Relaxed structures: Si9C

Shear strain was applied to Si9C between [001] and [010]. The strain is the decrease of the right angle between them, in hundredths of a radian. Only the atoms relaxed in the strained cells.

Si9C (Imm2), +2.25% shear strain between [001] and [010], relaxed in PBEsol (VASP):
{"group": "Cm", "cell": {"a": 19.173, "b": 3.666, "c": 5.201, "beta": 104.44}, "sites": [["C", "2a", 0.0004, 0.5, 0.0088], ["Si", "2a", 0, 0, 0.818], ["Si", "2a", 0.082, 0.5, 0.3107], ["Si", "2a", 0.092, 0, 0.5944], ["Si", "2a", 0.1923, 0.5, 0.1908], ["Si", "2a", 0.1998, 0, 0.9284], ["Si", "2a", 0.2991, 0.5, 0.5291], ["Si", "2a", 0.3085, 0, 0.8072], ["Si", "2a", 0.4089, 0.5, 0.415], ["Si", "2a", 0.417, 0, 0.1476]]}

Si9C (Imm2), +4.5% shear strain between [001] and [010], relaxed in PBEsol (VASP):
{"group": "Cm", "cell": {"a": 19.063, "b": 3.666, "c": 5.202, "beta": 103.24}, "sites": [["C", "2a", 0.0007, 0.5, 0.009], ["Si", "2a", 0.0001, 0, 0.8183], ["Si", "2a", 0.0815, 0.5, 0.3094], ["Si", "2a", 0.0924, 0, 0.5928], ["Si", "2a", 0.1926, 0.5, 0.191], ["Si", "2a", 0.1993, 0, 0.9272], ["Si", "2a", 0.2985, 0.5, 0.5294], ["Si", "2a", 0.3089, 0, 0.8075], ["Si", "2a", 0.4094, 0.5, 0.4172], ["Si", "2a", 0.4165, 0, 0.1483]]}

Si9C (Imm2), +6.75% shear strain between [001] and [010], relaxed in PBEsol (VASP):
{"group": "Cm", "cell": {"a": 18.955, "b": 3.666, "c": 5.203, "beta": 102.03}, "sites": [["C", "2a", 0.0011, 0.5, 0.0091], ["Si", "2a", 0.0001, 0, 0.8187], ["Si", "2a", 0.0809, 0.5, 0.3082], ["Si", "2a", 0.0929, 0, 0.5911], ["Si", "2a", 0.193, 0.5, 0.1911], ["Si", "2a", 0.1988, 0, 0.926], ["Si", "2a", 0.298, 0.5, 0.5297], ["Si", "2a", 0.3093, 0, 0.8078], ["Si", "2a", 0.4099, 0.5, 0.4192], ["Si", "2a", 0.4161, 0, 0.1491]]}
